Crystal record: TiCo4Al8 (I4/mmm)

This crystal was modelled from HfCo4Al8 (I4/mmm; itself made from ScFe4Al8 by substitution) by replacing Hf by Ti.

The geometry is from PBEsol (GPAW, 650 eV cutoff) under symmetry constraints. Single-point runs followed with MS2 (VASP). Values from the machine-learned potential SevenNet-0 and PW91 (VASP) follow a separate relaxation.

Computing times, on virtual CPUs of a shared server
Method | k-points | One run
PBEsol (GPAW) | 7×7×7 | 3.2 min on 4 CPUs
PW91 (VASP) | 7×7×7 | not given
MS2 (VASP) | 7×7×7 | not given
SevenNet-0 | n/a | under 1 s on 1 CPU
One run is the wall time to compute the 13-atom cell from scratch, at fixed geometry with those k-points, plus any analysis of its bands, orbitals and charges, which differs between methods.

The density of states is a broadened average over interpolated bands, and can be 20% or more from the value at the Fermi level itself. The properties listed below are for a state with no moment on Co.

Tetragonal, I4/mmm (No. 139), with a = 8.307 Å, c = 5.017 Å
Al 8i (0, 0.329, 0), 8j (0, 0.220, 1/2)
Co 8f (1/4, 1/4, 1/4)
Ti 2a (0, 0, 0)

Formation energy (eV/atom): PBEsol gives −0.465, SevenNet-0 gives −0.538, PW91 gives −0.481
Volume per atom (Å³): PBEsol gives 13.32, SevenNet-0 gives 13.55, PW91 gives 13.63
Bulk modulus (GPa): SevenNet-0 gives 132
Density of states within 0.4 eV of E_F (states/eV per atom): PBEsol gives 0.69, MS2 gives 0.58, PW91 gives 0.70

It has no band gap in PBEsol, and the states at the Fermi level are mainly Co d.

At 0 K, SevenNet-0 finds no imaginary vibration at the zone centre.